Crystal record: InB5P6 (Cm)

This crystal was derived from GaB5P6 (Cm; itself made from BP by substitution) by replacing Ga by In.

VASP relaxed the cell in PBE, with PBE PAW potentials (B, P, In_d), a 520 eV cutoff, Gaussian smearing of 0.1 eV. A copy was also relaxed with the machine-learned potential PET-OMAD-S.

Computing times, on virtual CPUs of a shared server
Method | k-points | One run
PBE (VASP) | 10×6×10 | 3.8 min on 4 CPUs
r2SCAN (VASP) | 10×6×10 | 5.7 min on 8 CPUs
PET-OMAD-S | n/a | under 1 s on 1 CPU
One run is the wall time to compute the 12-atom cell from scratch, at fixed geometry with those k-points, plus any analysis of its bands, orbitals and charges, which differs between methods.

The density of states is a broadened average over interpolated bands, and can be 20% or more from the value at the Fermi level itself. The formation energy's elemental references include orthorhombic P.

Monoclinic, Cm (No. 8), with a = 17.921 Å, b = 3.286 Å, c = 5.572 Å, β = 90.3°
B 2a (0.4380, 0, 0.999), 2a (0.2315, 0, 0.499), 2a (0.1172, 0, 0.004), 2a (0.8804, 0, 0.494), 2a (0.7780, 0, 0.997)
P 2a (0.5543, 0, 0.941), 2a (0.4244, 0, 0.357), 2a (0.2240, 0, 0.866), 2a (0.1360, 0, 0.347), 2a (0.8856, 0, 0.865), 2a (0.7795, 0, 0.372)
In 2a (0.5510, 0, 0.511)

At 0 K, PET-OMAD-S finds no imaginary vibration in a supercell of 24 atoms.

Formation energy (eV/atom): PBE gives −0.125, PET-OMAD-S gives −0.172
Volume per atom (Å³): PBE gives 13.67, PET-OMAD-S gives 13.36
Bulk modulus (GPa): PET-OMAD-S gives 136
Density of states within 0.4 eV of E_F (states/eV per atom): PBE gives 0.10

It has no band gap in PBE. The tight-binding model GFN1-xTB has no result, as it relaxes the crystal to another structure.